Relaxed structures: Pt6ZnSb

One point defect at a time was put into Pt6ZnSb: Pt vacancy (next to 8 Pt and 4 Zn); Pt vacancy (next to 8 Pt, 2 Sb and 2 Zn); C interstitial. The perfect cell has 32 atoms. Its lattice was held, and the atoms relaxed.

A neutral Pt vacancy (next to 8 Pt and 4 Zn) in Pt6ZnSb (P4/mmm), 32-atom cell, relaxed in r2SCAN:
{"group": "I4/mmm", "cell": {"a": 7.93, "c": 15.917}, "sites": [["Pt", "2b", 0, 0, 0.5], ["Pt", "4c", 0, 0.5, 0], ["Pt", "4d", 0, 0.5, 0.25], ["Pt", "4e", 0, 0, 0.2493], ["Pt", "16n", 0, 0.2457, 0.1181], ["Pt", "16n", 0, 0.2504, 0.3818], ["Sb", "8f", 0.25, 0.25, 0.25], ["Zn", "8h", 0.2407, 0.2407, 0]]}

A neutral Pt vacancy (next to 8 Pt and 4 Zn) in Pt6ZnSb (P4/mmm), 32-atom cell, relaxed in PBEsol:
{"group": "I4/mmm", "cell": {"a": 7.894, "c": 15.817}, "sites": [["Pt", "2b", 0, 0, 0.5], ["Pt", "4c", 0, 0.5, 0], ["Pt", "4d", 0, 0.5, 0.25], ["Pt", "4e", 0, 0, 0.2493], ["Pt", "16n", 0, 0.2459, 0.1183], ["Pt", "16n", 0, 0.2503, 0.3816], ["Sb", "8f", 0.25, 0.25, 0.25], ["Zn", "8h", 0.2416, 0.2416, 0]]}

A neutral Pt vacancy (next to 8 Pt, 2 Sb and 2 Zn) in Pt6ZnSb (P4/mmm), 32-atom cell, relaxed in r2SCAN:
{"group": "Imm2", "cell": {"a": 7.93, "b": 7.93, "c": 15.917}, "sites": [["Pt", "2a", 0, 0, 0.1339], ["Pt", "2a", 0, 0, 0.3809], ["Pt", "2a", 0, 0, 0.6149], ["Pt", "2a", 0, 0, 0.8785], ["Pt", "2b", 0, 0.5, 0.1146], ["Pt", "2b", 0, 0.5, 0.3814], ["Pt", "2b", 0, 0.5, 0.6174], ["Pt", "4d", 0, 0.2459, 0.9986], ["Pt", "4d", 0, 0.2512, 0.4983], ["Pt", "4d", 0, 0.2546, 0.7489], ["Pt", "4d", 0, 0.2602, 0.2514], ["Pt", "8e", 0.2454, 0.2555, 0.8798], ["Pt", "8e", 0.2499, 0.2501, 0.1194], ["Sb", "4c", 0.243, 0.5, 0.7584], ["Sb", "4c", 0.2478, 0, 0.749], ["Zn", "4c", 0.2369, 0.5, 0.9953], ["Zn", "4c", 0.2462, 0, 0.0009]]}

A neutral Pt vacancy (next to 8 Pt, 2 Sb and 2 Zn) in Pt6ZnSb (P4/mmm), 32-atom cell, relaxed in PBEsol:
{"group": "Imm2", "cell": {"a": 7.894, "b": 7.894, "c": 15.817}, "sites": [["Pt", "2a", 0, 0, 0.1186], ["Pt", "2a", 0, 0, 0.3771], ["Pt", "2a", 0, 0, 0.6213], ["Pt", "2b", 0, 0.5, 0.1271], ["Pt", "2b", 0, 0.5, 0.384], ["Pt", "2b", 0, 0.5, 0.6122], ["Pt", "2b", 0, 0.5, 0.8812], ["Pt", "4d", 0, 0.2441, 0.4983], ["Pt", "4d", 0, 0.2502, 0.9989], ["Pt", "4d", 0, 0.2528, 0.2507], ["Pt", "4d", 0, 0.2544, 0.7492], ["Pt", "8e", 0.2458, 0.2453, 0.8797], ["Pt", "8e", 0.2496, 0.2505, 0.6195], ["Sb", "4c", 0.2397, 0, 0.7581], ["Sb", "4c", 0.2485, 0, 0.2493], ["Zn", "4c", 0.2362, 0, 0.9957], ["Zn", "4c", 0.2482, 0.5, 0.0008]]}

A neutral C interstitial in Pt6ZnSb (P4/mmm), 32-atom cell, relaxed in r2SCAN:
{"group": "I4", "cell": {"a": 7.93, "c": 15.917}, "sites": [["C", "2a", 0, 0, 0.8891], ["Pt", "2a", 0, 0, 0.0116], ["Pt", "2a", 0, 0, 0.2611], ["Pt", "2a", 0, 0, 0.5057], ["Pt", "2a", 0, 0, 0.7586], ["Pt", "4b", 0, 0.5, 0.0059], ["Pt", "4b", 0, 0.5, 0.2616], ["Pt", "8c", 0.0065, 0.2498, 0.6295], ["Pt", "8c", 0.007, 0.2522, 0.1277], ["Pt", "8c", 0.0484, 0.7502, 0.3861], ["Pt", "8c", 0.0532, 0.7434, 0.8867], ["Sb", "8c", 0.2439, 0.7545, 0.2483], ["Zn", "8c", 0.2427, 0.2438, 0.514]]}

A neutral C interstitial in Pt6ZnSb (P4/mmm), 32-atom cell, relaxed in PBEsol:
{"group": "I4", "cell": {"a": 7.894, "c": 15.817}, "sites": [["C", "2a", 0, 0, 0.8736], ["Pt", "2a", 0, 0, 0.2448], ["Pt", "2a", 0, 0, 0.4913], ["Pt", "2a", 0, 0, 0.7423], ["Pt", "2a", 0, 0, 0.9971], ["Pt", "4b", 0, 0.5, 0.2452], ["Pt", "4b", 0, 0.5, 0.4917], ["Pt", "8c", 0.0068, 0.2498, 0.6141], ["Pt", "8c", 0.0071, 0.2521, 0.1127], ["Pt", "8c", 0.0392, 0.7506, 0.3712], ["Pt", "8c", 0.0424, 0.7431, 0.8717], ["Sb", "8c", 0.2442, 0.7544, 0.2348], ["Zn", "8c", 0.2436, 0.2444, 0.4973]]}
